Relaxed structures: SiGe3

Biaxial strain was applied to SiGe3 in the (001) plane. Positive strain is tensile. The atoms and the rest of the lattice relaxed, so that the only stress is the imposed one.

SiGe3 (P-4m2), +1.2% biaxial strain in the (001) plane, relaxed in PBEsol (GPAW):
{"group": "P-4m2", "cell": {"a": 4.025, "c": 5.555}, "sites": [["Ge", "1d", 0, 0, 0.5], ["Ge", "2g", 0, 0.5, 0.2442], ["Si", "1b", 0.5, 0.5, 0]]}

SiGe3 (P-4m2), +2.4% biaxial strain in the (001) plane, relaxed in PBEsol (GPAW):
{"group": "P-4m2", "cell": {"a": 4.073, "c": 5.5}, "sites": [["Ge", "1d", 0, 0, 0.5], ["Ge", "2g", 0, 0.5, 0.244], ["Si", "1b", 0.5, 0.5, 0]]}

SiGe3 (P-4m2), +3.6% biaxial strain in the (001) plane, relaxed in PBEsol (GPAW):
{"group": "P-4m2", "cell": {"a": 4.121, "c": 5.439}, "sites": [["Ge", "1d", 0, 0, 0.5], ["Ge", "2g", 0, 0.5, 0.244], ["Si", "1b", 0.5, 0.5, 0]]}

SiGe3 (P-4m2), +3.6% biaxial strain in the (001) plane, other dimensions held, relaxed in PBEsol (GPAW):
{"group": "P-4m2", "cell": {"a": 4.121, "c": 5.61}, "sites": [["Ge", "1d", 0, 0, 0.5], ["Ge", "2g", 0, 0.5, 0.2443], ["Si", "1b", 0.5, 0.5, 0]]}
